Relaxed structures: MoTe2

In MoTe2, every Mo atom was replaced by V or Re. Each began in the structure of MoTe2, and the atoms and the lattice relaxed within its symmetry.

MoTe2 (P-6m2), relaxed in r2SCAN+rVV10 (VASP):
{"group": "P-6m2", "cell": {"a": 3.545, "c": 22.046}, "sites": [["Mo", "1a", 0, 0, 0], ["Mo", "2h", "1/3", "2/3", 0.3223], ["Te", "2g", 0, 0, 0.2408], ["Te", "2g", 0, 0, 0.4038], ["Te", "2h", "1/3", "2/3", 0.0815]]}

MoTe2 (P-6m2), relaxed in rev-vdW-DF2 (VASP):
{"group": "P-6m2", "cell": {"a": 3.533, "c": 21.857}, "sites": [["Mo", "1a", 0, 0, 0], ["Mo", "2h", "1/3", "2/3", 0.3218], ["Te", "2g", 0, 0, 0.2386], ["Te", "2g", 0, 0, 0.4048], ["Te", "2h", "1/3", "2/3", 0.0831]]}

VTe2 (P-6m2), spin-polarized, relaxed in r2SCAN+rVV10 (VASP):
{"group": "P-6m2", "cell": {"a": 3.609, "c": 21.637}, "sites": [["Te", "2g", 0, 0, 0.2429], ["Te", "2g", 0, 0, 0.4033], ["Te", "2h", "1/3", "2/3", 0.0802], ["V", "1a", 0, 0, 0], ["V", "2h", "1/3", "2/3", 0.3231]]}

VTe2 (P-6m2), spin-polarized, relaxed in rev-vdW-DF2 (VASP):
{"group": "P-6m2", "cell": {"a": 3.583, "c": 21.069}, "sites": [["Te", "2g", 0, 0, 0.2393], ["Te", "2g", 0, 0, 0.4048], ["Te", "2h", "1/3", "2/3", 0.0826], ["V", "1a", 0, 0, 0], ["V", "2h", "1/3", "2/3", 0.3219]]}

ReTe2 (P-6m2), unstable to distortion according to a learned potential, relaxed in rev-vdW-DF2 (VASP):
{"group": "P-6m2", "cell": {"a": 3.681, "c": 20.823}, "sites": [["Re", "1a", 0, 0, 0], ["Re", "2h", "1/3", "2/3", 0.32], ["Te", "2g", 0, 0, 0.2398], ["Te", "2g", 0, 0, 0.3999], ["Te", "2h", "1/3", "2/3", 0.0801]]}

VTe2 (P-6m2), held on the lattice of MoTe2, spin-polarized, relaxed in r2SCAN+rVV10 (VASP):
{"group": "P-6m2", "cell": {"a": 3.545, "c": 22.067}, "sites": [["Te", "2g", 0, 0, 0.2437], ["Te", "2g", 0, 0, 0.4028], ["Te", "2h", "1/3", "2/3", 0.0795], ["V", "1a", 0, 0, 0], ["V", "2h", "1/3", "2/3", 0.3232]]}

VTe2 (P-6m2), held on the lattice of MoTe2, spin-polarized, relaxed in rev-vdW-DF2 (VASP):
{"group": "P-6m2", "cell": {"a": 3.533, "c": 21.871}, "sites": [["Te", "2g", 0, 0, 0.2405], ["Te", "2g", 0, 0, 0.4021], ["Te", "2h", "1/3", "2/3", 0.0807], ["V", "1a", 0, 0, 0], ["V", "2h", "1/3", "2/3", 0.3211]]}
